Relaxed structures: MnCr2TaO8

Films of MnCr2TaO8 were cut with (010) or (100) faces. Each has the bulk's composition, and bare surfaces. Indices refer to the conventional cell of the ordered crystal (Cmmm). The in-plane lattice was held at the bulk's, and all atoms relaxed.

MnCr2TaO8 (Cmmm), spin-polarized, not the ground state, relaxed in PBEsol:
{"group": "Cmmm", "cell": {"a": 6.365, "b": 6.412, "c": 5.869}, "sites": [["Cr", "4l", 0, 0.5, 0.2424], ["Mn", "2a", 0, 0, 0], ["O", "4g", 0.1961, 0.5, 0], ["O", "4h", 0.1903, 0.5, 0.5], ["O", "8n", 0, 0.1982, 0.2433], ["Ta", "2d", 0, 0, 0.5]]}

The (010) surface of MnCr2TaO8 (Cmmm), 9.6 Å film, spin-polarized, not the ground state, relaxed in r2SCAN:
36
Lattice="5.9114 0 0 0 6.3728 0 0 0 21.9523" pbc="T T F"
O 1.388 3.186 6.554
O 4.523 3.186 6.554
Ta 2.956 3.186 7.575
O 0 1.225 7.687
O 2.956 1.188 7.691
O 0 5.148 7.687
O 2.956 5.185 7.691
Mn 0 3.186 7.79
Cr 1.446 0 7.873
Cr 4.465 0 7.873
O 1.469 3.186 9.068
O 4.442 3.186 9.068
O 1.441 0 9.717
O 4.471 0 9.717
Mn 0 0 10.976
Ta 2.956 0 10.976
O 0 1.912 10.976
O 2.956 1.95 10.976
Cr 1.445 3.186 10.976
Cr 4.466 3.186 10.976
O 2.956 4.423 10.976
O 0 4.461 10.976
O 1.441 0 12.235
O 4.471 0 12.235
O 1.469 3.186 12.884
O 4.442 3.186 12.884
Cr 1.446 0 14.079
Cr 4.465 0 14.079
Mn 0 3.186 14.162
O 0 1.225 14.265
O 2.956 1.188 14.261
O 0 5.148 14.265
O 2.956 5.185 14.261
Ta 2.956 3.186 14.377
O 1.388 3.186 15.398
O 4.523 3.186 15.398

The (010) surface of MnCr2TaO8 (Cmmm), 9.6 Å film, spin-polarized, not the ground state, relaxed in PBEsol:
36
Lattice="5.8688 0 0 0 6.3648 0 0 0 21.9523" pbc="T T F"
O 1.368 3.182 6.548
O 4.5 3.182 6.548
O 2.934 1.173 7.648
Ta 2.934 3.182 7.581
O 2.934 5.192 7.648
O 0 1.207 7.664
O 0 5.158 7.664
Mn 0 3.182 7.783
Cr 1.434 0 7.871
Cr 4.435 0 7.871
O 1.467 3.182 9.06
O 4.401 3.182 9.06
O 1.441 0 9.688
O 4.428 0 9.688
Mn 0 0 10.976
Ta 2.934 0 10.976
O 0 1.93 10.976
O 2.934 1.957 10.976
Cr 1.431 3.182 10.976
Cr 4.437 3.182 10.976
O 0 4.435 10.976
O 2.934 4.408 10.976
O 1.441 0 12.264
O 4.428 0 12.264
O 1.467 3.182 12.892
O 4.401 3.182 12.892
Cr 1.434 0 14.081
Cr 4.435 0 14.081
Mn 0 3.182 14.169
O 0 1.207 14.288
O 2.934 1.173 14.305
O 0 5.158 14.288
O 2.934 5.192 14.305
Ta 2.934 3.182 14.372
O 1.368 3.182 15.404
O 4.5 3.182 15.404

The (100) surface of MnCr2TaO8 (Cmmm), 9.5 Å film, spin-polarized, not the ground state, relaxed in r2SCAN:
36
Lattice="5.9114 0 0 0 6.4318 0 0 0 21.8613" pbc="T T F"
O 0 0 6.541
O 2.956 0 6.593
O 1.485 1.984 7.49
O 4.426 1.984 7.49
O 1.485 4.448 7.49
O 4.426 4.448 7.49
Cr 1.449 0 7.579
Cr 4.462 0 7.579
Mn 0 3.216 7.641
Ta 2.956 3.216 7.877
O 0 0 8.974
O 2.956 0 8.952
O 0 3.216 9.68
O 2.956 3.216 9.694
Mn 0 0 10.931
Ta 2.956 0 10.931
O 1.439 1.271 10.931
O 4.473 1.271 10.931
Cr 1.361 3.216 10.931
Cr 4.55 3.216 10.931
O 1.439 5.161 10.931
O 4.473 5.161 10.931
O 0 3.216 12.181
O 2.956 3.216 12.167
O 0 0 12.887
O 2.956 0 12.909
Ta 2.956 3.216 13.985
Mn 0 3.216 14.22
Cr 1.449 0 14.282
Cr 4.462 0 14.282
O 1.485 1.984 14.371
O 4.426 1.984 14.371
O 1.485 4.448 14.371
O 4.426 4.448 14.371
O 0 0 15.321
O 2.956 0 15.269

The (100) surface of MnCr2TaO8 (Cmmm), 9.5 Å film, spin-polarized, not the ground state, relaxed in PBEsol:
36
Lattice="5.8688 0 0 0 6.412 0 0 0 21.8613" pbc="T T F"
O 0 0 6.475
O 2.934 0 6.6
O 1.464 1.974 7.493
O 4.405 1.974 7.493
O 1.464 4.438 7.493
O 4.405 4.438 7.493
Cr 1.417 0 7.568
Cr 4.452 0 7.568
Mn 0 3.206 7.662
Ta 2.934 3.206 7.879
O 0 0 8.902
O 2.934 0 8.946
O 0 3.206 9.688
O 2.934 3.206 9.702
Mn 0 0 10.931
Ta 2.934 0 10.931
O 1.429 1.282 10.931
O 4.44 1.282 10.931
Cr 1.359 3.206 10.931
Cr 4.51 3.206 10.931
O 1.429 5.13 10.931
O 4.44 5.13 10.931
O 0 3.206 12.174
O 2.934 3.206 12.16
O 2.934 0 12.916
O 0 0 12.959
Ta 2.934 3.206 13.983
Mn 0 3.206 14.199
Cr 1.417 0 14.293
Cr 4.452 0 14.293
O 1.464 1.974 14.368
O 4.405 1.974 14.368
O 1.464 4.438 14.368
O 4.405 4.438 14.368
O 2.934 0 15.261
O 0 0 15.386
